Relaxed structures: MgLaYAl

The outermost plane of La on both faces of a (110) film of MgLaYAl was replaced by Ce, Pr or Nd. The film has 12 atoms in its cell. They relaxed, at the in-plane lattice that an earlier step gave it.

A (110) film of MgLaYAl, about 8 Å thick, relaxed in PBEsol (VASP):
12
Lattice="7.4651 0 0 0 5.2787 0 0 0 18.2785" pbc="T T F"
Mg 5.644 0 6.282
La 3.699 2.639 6.519
Al 1.858 0 6.686
Y 0.001 2.639 6.666
Y 3.84 0 9.139
La 7.366 0 9.139
Mg 1.914 2.639 9.139
Al 5.535 2.639 9.139
Al 1.858 0 11.592
Y 0.001 2.639 11.613
La 3.699 2.639 11.759
Mg 5.644 0 11.996

A (110) film of MgLaYAl, about 8 Å thick, with Ce for the outermost La, spin-polarized, relaxed in PBEsol (VASP):
12
Lattice="7.4651 0 0 0 5.2787 0 0 0 18.7149" pbc="T T F"
Mg 5.585 0 6.518
Y 0.005 2.639 6.835
Ce 3.711 2.639 6.836
Al 1.901 0 6.897
Y 3.836 0 9.357
La 7.379 0 9.357
Mg 1.881 2.639 9.357
Al 5.558 2.639 9.357
Al 1.901 0 11.818
Y 0.005 2.639 11.88
Ce 3.711 2.639 11.879
Mg 5.585 0 12.197
